Relaxed structures: Y3Sc2

Films of Y3Sc2 with (001) faces were cut to different thicknesses. Each has the bulk's composition, and bare surfaces. Indices refer to the conventional cell of the ordered crystal (C2/c). On the hexagonal axes of the simpler crystal in which Sc and Y aren't told apart, (001) is of the type {11-21}. The in-plane lattice was held at the bulk's, and all atoms relaxed.

Y3Sc2 (C2/c), relaxed in PBEsol:
{"group": "C2/c", "cell": {"a": 11.329, "b": 5.994, "c": 8.795, "beta": 109.93}, "sites": [["Sc", "8f", 0.1024, 0.335, 0.9511], ["Y", "4e", 0, 0.1787, 0.25], ["Y", "8f", 0.1935, 0.1678, 0.6493]]}

The (001) surface of Y3Sc2 (C2/c), 4.1 Å film, relaxed in r2SCAN:
5
Lattice="6.1024 0 0 -3.0512 5.7798 0 0 0 16.3259" pbc="T T F"
Sc -1.57 3.095 6.853
Y 1.319 5.437 7.05
Y 1.557 2.295 8.163
Y -1.732 4.932 9.276
Sc 4.533 1.494 9.473

The (001) surface of Y3Sc2 (C2/c), 4.1 Å film, relaxed in PBEsol:
5
Lattice="5.9941 0 0 -2.997 5.6644 0 0 0 16.3259" pbc="T T F"
Sc -1.579 3.023 6.853
Y 1.381 5.35 7.045
Y 1.434 2.249 8.163
Y -1.616 4.812 9.281
Sc 4.415 1.475 9.473

The (001) surface of Y3Sc2 (C2/c), 8.3 Å film, relaxed in r2SCAN:
10
Lattice="6.1024 0 0 -3.0512 5.7798 0 0 0 20.4601" pbc="T T F"
Sc 4.381 3.184 6.689
Y 1.759 5.503 7.33
Y 1.228 2.143 7.962
Y -1.018 4.775 9.173
Sc 4.121 1.74 9.836
Sc 1.981 4.38 10.624
Y 1.018 1.344 11.287
Y -1.228 3.976 12.498
Y 4.344 0.616 13.13
Sc 1.721 2.935 13.771

The (001) surface of Y3Sc2 (C2/c), 8.3 Å film, relaxed in PBEsol:
10
Lattice="5.9941 0 0 -2.997 5.6644 0 0 0 20.4601" pbc="T T F"
Sc 4.244 3.055 6.764
Y 1.765 5.382 7.383
Y 1.16 2.121 8.034
Y -0.984 4.706 9.172
Sc 4.035 1.714 9.843
Sc 1.959 4.283 10.617
Y 0.984 1.291 11.288
Y -1.16 3.877 12.426
Y 4.229 0.615 13.077
Sc 1.75 2.942 13.696

The (001) surface of Y3Sc2 (C2/c), 12.4 Å film, relaxed in r2SCAN:
15
Lattice="6.1024 0 0 -3.0512 5.7798 0 0 0 24.5942" pbc="T T F"
Sc 4.318 3.194 6.705
Y 1.711 5.514 7.188
Y 1.125 2.186 7.989
Y -1.037 4.892 9.114
Sc 4.137 1.723 9.704
Sc 2.027 4.385 10.475
Y 1.042 1.373 11.504
Y -1.182 3.825 12.297
Y 4.094 0.496 13.09
Sc 2.027 3.264 14.119
Sc 1.086 0.146 14.89
Y -1.037 2.757 15.48
Y 1.125 5.463 16.605
Y 1.711 2.135 17.407
Sc -1.785 4.455 17.889

The (001) surface of Y3Sc2 (C2/c), 12.4 Å film, relaxed in PBEsol:
15
Lattice="5.9941 0 0 -2.997 5.6644 0 0 0 24.5942" pbc="T T F"
Sc 4.202 3.062 6.802
Y 1.739 5.377 7.318
Y 1.089 2.14 8.089
Y -0.998 4.787 9.165
Sc 4.044 1.701 9.767
Sc 2.003 4.284 10.542
Y 0.998 1.301 11.503
Y -1.139 3.748 12.297
Y 3.995 0.531 13.091
Sc 2.003 3.212 14.053
Sc 1.047 0.131 14.827
Y -0.998 2.709 15.429
Y 1.089 5.356 16.506
Y 1.739 2.119 17.276
Sc -1.793 4.434 17.792
